Relaxed structures: Ba3Cr2S6

In Ba3Cr2S6, one S atom in 24 was replaced by N, As or Sb. All runs used one cell of 44 atoms, in which the atoms and the lattice relaxed.

Ba3Cr2S6 (R-3c), spin-polarized, not the ground state, relaxed in r2SCAN+rVV10:
{"group": "R-3c", "cell": {"a": 11.829, "c": 12.826}, "sites": [["Ba", "18e", 0, 0.3848, 0.75], ["Cr", "6a", 0, 0, 0.25], ["Cr", "6b", 0, 0, 0], ["S", "36f", 0.0315, 0.1712, 0.8786]]}

As substituting for S in Ba3Cr2S6 (R-3c), 1 in 24, spin-polarized, not the ground state, relaxed in r2SCAN:
44
Lattice="5.9605 3.4127 -8.6104 -5.9673 3.4228 -8.611 -0.0054 6.8799 8.6284" pbc="T T T"
Cr 0.067 6.841 -14.005
As -0.664 8.567 -12.417
S -1.192 5.454 -12.346
S 1.875 6.548 -12.316
Cr 0.026 6.875 -10.743
Ba -2.28 3.951 -9.697
Ba 3.672 6.308 -9.683
Ba -1.415 10.293 -9.652
S 0.65 5.065 -9.164
S -1.843 7.172 -9.19
S 1.206 8.28 -9.172
Cr -0.009 6.842 -7.526
S -4.105 3.712 -7.068
S 4.771 4.854 -7.078
S -0.672 11.93 -7.065
S -1.858 6.538 -5.851
S 0.615 8.62 -5.856
S 1.19 5.417 -5.841
Ba -1.385 3.424 -5.392
Ba 3.598 7.429 -5.444
Ba -2.301 9.776 -5.372
Cr -0.004 6.864 -4.291
Ba 2.211 3.929 -3.184
Ba -3.597 6.362 -3.172
Ba 1.375 10.313 -3.203
S -0.66 5.113 -2.727
S 1.835 7.184 -2.731
S -1.195 8.315 -2.726
S 0.646 1.742 -1.561
S -4.772 8.86 -1.563
S 4.107 9.97 -1.553
Cr 0.001 6.873 -1.056
Cr 5.949 10.279 0.013
S -1.211 5.444 0.583
S 1.827 6.528 0.611
S -0.642 8.616 0.607
Ba 1.371 3.41 1.115
Ba -3.694 7.402 1.086
Ba 2.294 9.776 1.118
Cr -0.018 6.856 2.17
S 0.613 5.092 3.748
S -1.862 7.198 3.726
S 1.189 8.288 3.739
Cr -0.014 6.861 5.398

As substituting for S in Ba3Cr2S6 (R-3c), 1 in 24, spin-polarized, not the ground state, relaxed in PBEsol:
44
Lattice="5.8436 3.3556 -8.4458 -5.855 3.3648 -8.45 -0.0022 6.755 8.4616" pbc="T T T"
Cr 0.048 6.728 -13.728
As -0.659 8.438 -12.198
S -1.153 5.335 -12.122
S 1.826 6.448 -12.097
Cr 0.013 6.764 -10.55
Ba -2.242 3.888 -9.514
Ba 3.593 6.195 -9.5
Ba -1.379 10.109 -9.479
S 0.646 4.987 -8.994
S -1.814 7.034 -9.014
S 1.168 8.141 -8.999
Cr -0.019 13.464 -8.43
Cr -0.009 6.722 -7.388
S -4.036 3.634 -6.916
S 4.686 4.773 -6.923
S -0.67 11.738 -6.909
S -1.823 6.433 -5.752
S 0.609 8.463 -5.758
S 1.159 5.317 -5.744
Ba -1.352 3.365 -5.288
Ba 3.531 7.304 -5.341
Ba -2.266 9.598 -5.269
Cr -0.003 6.74 -4.214
Ba 2.193 3.865 -3.135
Ba -3.538 6.242 -3.123
Ba 1.344 10.126 -3.145
S -0.652 5.026 -2.672
S 1.804 7.042 -2.678
S -1.16 8.169 -2.67
S 0.646 1.706 -1.53
S -4.692 8.698 -1.539
S 4.028 9.807 -1.525
Cr 0.002 6.751 -1.045
S -1.173 5.337 0.562
S 1.796 6.427 0.592
S -0.646 8.458 0.585
Ba 1.341 3.35 1.095
Ba -3.618 7.268 1.06
Ba 2.248 9.595 1.088
Cr -0.017 6.735 2.128
S 0.614 5.021 3.682
S -1.827 7.061 3.661
S 1.154 8.153 3.671
Cr -0.011 6.743 5.296

As substituting for S in Ba3Cr2S6 (R-3c), 1 in 24, spin-polarized, not the ground state, relaxed in r2SCAN+rVV10:
44
Lattice="5.9293 3.3942 -8.5648 -5.9338 3.4043 -8.5638 -0.0065 6.8444 8.5826" pbc="T T T"
Cr 0.068 6.803 -13.928
As -0.659 8.535 -12.352
S -1.19 5.421 -12.283
S 1.872 6.51 -12.253
Cr 0.026 6.84 -10.686
Ba -2.272 3.936 -9.646
Ba 3.648 6.268 -9.631
Ba -1.397 10.236 -9.598
S 0.647 5.032 -9.114
S -1.839 7.136 -9.137
S 1.206 8.238 -9.118
Cr -0.009 6.805 -7.485
S -4.073 3.696 -7.029
S 4.74 4.83 -7.035
S -0.665 11.862 -7.019
S 1.191 5.384 -5.813
S -1.854 6.499 -5.821
S 0.61 8.581 -5.828
Ba -1.368 3.406 -5.362
Ba 3.576 7.396 -5.416
Ba -2.294 9.717 -5.34
Cr -0.004 6.828 -4.268
Ba 2.209 3.916 -3.168
Ba -3.579 6.32 -3.156
Ba 1.36 10.258 -3.187
S -0.655 5.078 -2.709
S 1.833 7.15 -2.714
S -1.194 8.274 -2.708
S 0.641 1.74 -1.554
S -4.74 8.81 -1.555
S 4.077 9.914 -1.545
Cr 0.002 6.837 -1.052
Cr 5.917 10.225 0.014
S -1.209 5.411 0.576
S 1.825 6.492 0.606
S -0.639 8.578 0.601
Ba 1.357 3.393 1.108
Ba -3.668 7.369 1.081
Ba 2.286 9.717 1.112
Cr -0.018 6.82 2.159
S 0.609 5.059 3.731
S -1.859 7.164 3.709
S 1.187 8.249 3.723
Cr -0.016 6.826 5.37

Sb substituting for S in Ba3Cr2S6 (R-3c), 1 in 24, spin-polarized, not the ground state, relaxed in r2SCAN:
44
Lattice="5.979 3.4031 -8.6391 -5.987 3.4313 -8.6334 -0.0205 6.9153 8.6685" pbc="T T T"
Cr 0.136 6.738 -14.094
Sb -0.687 8.687 -12.525
S -1.184 5.46 -12.372
S 1.892 6.55 -12.336
Cr 0.049 6.841 -10.725
Ba -2.283 3.951 -9.734
Ba 3.694 6.292 -9.719
Ba -1.456 10.318 -9.616
S 0.653 5.046 -9.158
S -1.85 7.167 -9.203
S 1.218 8.261 -9.157
Cr -0.027 6.847 -7.526
S -4.095 3.692 -7.123
S 4.79 4.837 -7.142
S -0.683 11.94 -7.086
S 0.562 8.657 -5.862
S 1.177 5.438 -5.84
S -1.884 6.557 -5.835
Ba 3.512 7.532 -5.554
Ba -1.4 3.438 -5.414
Ba -2.341 9.815 -5.353
Cr -0.013 6.89 -4.286
Ba 2.171 3.923 -3.167
Ba 1.371 10.344 -3.189
Ba -3.546 6.399 -3.115
S -0.662 5.133 -2.722
S 1.83 7.209 -2.732
S -1.188 8.355 -2.715
S 0.649 1.731 -1.566
S -4.809 8.888 -1.57
S 4.108 9.984 -1.553
Cr 0.007 6.91 -1.048
Cr 5.953 10.294 0.004
S -1.219 5.487 0.569
S 1.818 6.546 0.637
S -0.644 8.65 0.618
Ba -3.717 7.443 1.084
Ba 1.367 3.402 1.155
Ba 2.293 9.81 1.153
Cr -0.036 6.889 2.183
S -1.891 7.246 3.735
S 0.581 5.13 3.764
S 1.166 8.323 3.763
Cr -0.038 6.885 5.416

Sb substituting for S in Ba3Cr2S6 (R-3c), 1 in 24, spin-polarized, not the ground state, relaxed in PBEsol:
44
Lattice="5.8641 3.3391 -8.4663 -5.8756 3.3692 -8.4622 -0.0204 6.7919 8.4975" pbc="T T T"
Cr 0.123 6.621 -13.81
Sb -0.671 8.552 -12.3
S -1.146 5.341 -12.137
S 1.844 6.439 -12.102
Cr 0.043 6.718 -10.523
Ba -2.246 3.884 -9.545
Ba 3.616 6.168 -9.523
Ba -1.416 10.125 -9.429
S 0.645 4.964 -8.976
S -1.821 7.027 -9.022
S 1.18 8.119 -8.976
Cr -0.036 13.474 -8.447
Cr -0.032 6.721 -7.377
S -4.019 3.613 -6.97
S 4.711 4.736 -6.964
S -0.676 11.738 -6.915
S 0.545 8.498 -5.758
S 1.145 5.331 -5.736
S -1.849 6.448 -5.729
Ba 3.435 7.402 -5.451
Ba -1.367 3.375 -5.303
Ba -2.313 9.632 -5.235
Cr -0.011 6.762 -4.204
Ba 2.152 3.861 -3.111
Ba -3.48 6.273 -3.056
Ba 1.337 10.153 -3.128
S -0.652 5.042 -2.66
S 1.803 7.063 -2.677
S -1.152 8.205 -2.653
S 0.645 1.694 -1.531
S -4.736 8.722 -1.543
S 4.023 9.814 -1.516
Cr 0.01 6.786 -1.034
S -1.18 5.378 0.549
S 1.786 6.44 0.626
S -0.648 8.489 0.6
Ba 1.334 3.339 1.142
Ba -3.639 7.308 1.06
Ba 2.244 9.62 1.13
Cr -0.039 6.762 2.145
S 0.571 5.054 3.705
S -1.86 7.11 3.672
S 1.126 8.186 3.699
Cr -0.043 6.768 5.315

Sb substituting for S in Ba3Cr2S6 (R-3c), 1 in 24, spin-polarized, not the ground state, relaxed in r2SCAN+rVV10:
44
Lattice="5.9481 3.3851 -8.5929 -5.9522 3.4117 -8.585 -0.0211 6.8778 8.6212" pbc="T T T"
Cr 0.138 6.701 -14.017
Sb -0.679 8.654 -12.461
S -1.181 5.425 -12.308
S 1.89 6.513 -12.271
Cr 0.049 6.805 -10.669
Ba -2.273 3.933 -9.683
Ba 3.671 6.254 -9.668
Ba -1.435 10.258 -9.562
S -1.847 7.13 -9.15
S 0.651 5.013 -9.107
S 1.217 8.221 -9.105
Cr -0.028 6.809 -7.485
S -4.062 3.676 -7.081
S 4.761 4.813 -7.093
S -0.675 11.869 -7.039
S 1.179 5.403 -5.812
S -1.879 6.518 -5.805
S 0.557 8.618 -5.834
Ba 3.491 7.496 -5.529
Ba -1.382 3.42 -5.383
Ba -2.333 9.754 -5.318
Cr -0.01 6.851 -4.264
Ba 2.171 3.908 -3.153
Ba 1.358 10.288 -3.174
Ba -3.526 6.356 -3.097
S -0.654 5.097 -2.705
S 1.833 7.173 -2.72
S -1.184 8.312 -2.697
S 0.643 1.729 -1.558
S -4.777 8.835 -1.562
S 4.078 9.927 -1.544
Cr 0.012 6.873 -1.045
Cr 5.921 10.239 0.006
S -1.214 5.453 0.56
S 1.817 6.508 0.633
S -0.64 8.61 0.613
Ba 1.353 3.384 1.147
Ba -3.69 7.406 1.078
Ba 2.285 9.75 1.147
Cr -0.035 6.851 2.171
S 0.577 5.094 3.746
S -1.887 7.209 3.718
S 1.164 8.282 3.747
Cr -0.041 6.848 5.388
